Relaxed structures: V3Fe3Al2

One point defect at a time was put into V3Fe3Al2: V-on-Al antisite (next to 7 Fe and 7 V); Fe vacancy (site 3 of 3). The perfect cell has 32 atoms. Its lattice was held, and the atoms relaxed.

V3Fe3Al2 (R3m), spin-polarized, relaxed in r2SCAN:
{"group": "R3m", "cell": {"a": 4.08, "c": 20.115}, "sites": [["Al", "3a", 0, 0, 0.2522], ["Al", "3a", 0, 0, 0.7444], ["Fe", "3a", 0, 0, 0.1226], ["Fe", "3a", 0, 0, 0.3731], ["Fe", "3a", 0, 0, 0.6232], ["V", "3a", 0, 0, 0.4948], ["V", "3a", 0, 0, 0.8721], ["V", "3a", 0, 0, 0.9996]]}

V3Fe3Al2 (R3m), spin-polarized, relaxed in PBEsol:
{"group": "R3m", "cell": {"a": 4.052, "c": 19.983}, "sites": [["Al", "3a", 0, 0, 0.2518], ["Al", "3a", 0, 0, 0.7446], ["Fe", "3a", 0, 0, 0.1226], ["Fe", "3a", 0, 0, 0.3728], ["Fe", "3a", 0, 0, 0.6225], ["V", "3a", 0, 0, 0.4952], ["V", "3a", 0, 0, 0.8724], ["V", "3a", 0, 0, 0.9999]]}
